Crystal record: As4P3Br3 (Cm)

The starting structure is that of As2Se3 (C2/m), with Se replaced by equal parts of P and Br in one ordered arrangement.

We optimised the atoms and lattice with plane-wave PBE+D3(BJ) in VASP, keeping the symmetry. We then ran the hybrid HSE06@PBE (GPAW) on the result. For comparison we relaxed it with the machine-learned potential PET-MAD-S 1.6+D3(BJ).

Computing times, on virtual CPUs of a shared server
Method | k-points | One run
PBE+D3(BJ) (VASP) | 7×7×3 | not given
GLLB-SC (GPAW) | 7×7×3 | 2.5 min on 2 CPUs
HSE06@PBE (GPAW) | 4×4×2 | 4.1 min on 2 CPUs
PET-MAD-S 1.6+D3(BJ) | n/a | under 1 s on 1 CPU
One run is the wall time to compute the 10-atom cell from scratch, at fixed geometry with those k-points, plus any analysis of its bands, orbitals and charges, which differs between methods.

The formation energy's elemental references include the Br2 molecule and orthorhombic P.

{"space_group": "Cm (No. 8)", "abc_angstrom": [13.077, 3.617, 10.592], "angles": [90, 94.94, 90], "sites": [["P", "2a", 0.9756, 0, 0.7892], ["P", "2a", 0.6625, 0, 0.0889], ["P", "2a", 0.2703, 0, 0.8442], ["As", "2a", 0.4321, 0, 0.4769], ["As", "2a", 0.5545, 0, 0.682], ["As", "2a", 0.8241, 0, 0.9896], ["As", "2a", 0.1182, 0, 0.9442], ["Br", "2a", 0.0611, 0, 0.3981], ["Br", "2a", 0.2976, 0, 0.2314], ["Br", "2a", 0.804, 0, 0.5555]]}

At 0 K, PBE+D3(BJ) finds no imaginary vibration at the zone centre, though PET-MAD-S 1.6+D3(BJ) finds a vibration that is very soft or unstable.

Property | PBE+D3(BJ) | HSE06@PBE | PET-MAD-S 1.6+D3(BJ)
Band gap (eV) | 0.40 | 0.90 | n/a
Formation energy (eV/atom) | −0.107 | n/a | −0.117
Volume per atom (Å³) | 24.95 | n/a | 26.00
Bulk modulus (GPa) | n/a | n/a | 20

In PBE+D3(BJ) the gap is direct; the valence edge is mainly Br p, P p and As p.